Relaxed structures: Pd5BiSe

In Pd5BiSe, one Bi atom in 4 was replaced by Ge or Pb. All runs used one cell of 28 atoms, in which the atoms and the lattice relaxed.

Pd5BiSe (P4/mmm), relaxed in r2SCAN (VASP):
{"group": "P4/mmm", "cell": {"a": 4.182, "c": 7.011}, "sites": [["Bi", "1c", 0.5, 0.5, 0], ["Pd", "1a", 0, 0, 0], ["Pd", "4i", 0, 0.5, 0.2878], ["Se", "1b", 0, 0, 0.5]]}

Pd5BiSe (P4/mmm), relaxed in PBEsol (VASP):
{"group": "P4/mmm", "cell": {"a": 4.134, "c": 6.959}, "sites": [["Bi", "1c", 0.5, 0.5, 0], ["Pd", "1a", 0, 0, 0], ["Pd", "4i", 0, 0.5, 0.2893], ["Se", "1b", 0, 0, 0.5]]}

Ge substituting for Bi in Pd5BiSe (P4/mmm), 1 in 4, relaxed in r2SCAN (VASP):
{"group": "I4/mmm", "cell": {"a": 8.366, "c": 13.728}, "sites": [["Bi", "2a", 0, 0, 0], ["Bi", "4c", 0, 0.5, 0], ["Ge", "2b", 0, 0, 0.5], ["Pd", "8h", 0.2475, 0.2475, 0], ["Pd", "16n", 0, 0.2366, 0.3644], ["Pd", "16n", 0, 0.2554, 0.1456], ["Se", "8f", 0.25, 0.25, 0.25]]}

Ge substituting for Bi in Pd5BiSe (P4/mmm), 1 in 4, relaxed in PBEsol (VASP):
{"group": "I4/mmm", "cell": {"a": 8.205, "c": 13.857}, "sites": [["Bi", "2b", 0, 0, 0.5], ["Bi", "4c", 0, 0.5, 0], ["Ge", "2a", 0, 0, 0], ["Pd", "8h", 0.2435, 0.2435, 0], ["Pd", "16n", 0, 0.2403, 0.141], ["Pd", "16n", 0, 0.2527, 0.3559], ["Se", "8f", 0.25, 0.25, 0.25]]}

Pb substituting for Bi in Pd5BiSe (P4/mmm), 1 in 4, relaxed in r2SCAN (VASP):
{"group": "I4/mmm", "cell": {"a": 8.339, "c": 14.049}, "sites": [["Bi", "2b", 0, 0, 0.5], ["Bi", "4c", 0, 0.5, 0], ["Pb", "2a", 0, 0, 0], ["Pd", "8h", 0.2485, 0.2485, 0], ["Pd", "16n", 0, 0.2491, 0.1437], ["Pd", "16n", 0, 0.2502, 0.356], ["Se", "8f", 0.25, 0.25, 0.25]]}

Pb substituting for Bi in Pd5BiSe (P4/mmm), 1 in 4, relaxed in PBEsol (VASP):
{"group": "I4/mmm", "cell": {"a": 8.235, "c": 13.981}, "sites": [["Bi", "2b", 0, 0, 0.5], ["Bi", "4c", 0, 0.5, 0], ["Pb", "2a", 0, 0, 0], ["Pd", "8h", 0.2482, 0.2482, 0], ["Pd", "16n", 0, 0.2493, 0.1445], ["Pd", "16n", 0, 0.25, 0.3553], ["Se", "8f", 0.25, 0.25, 0.25]]}
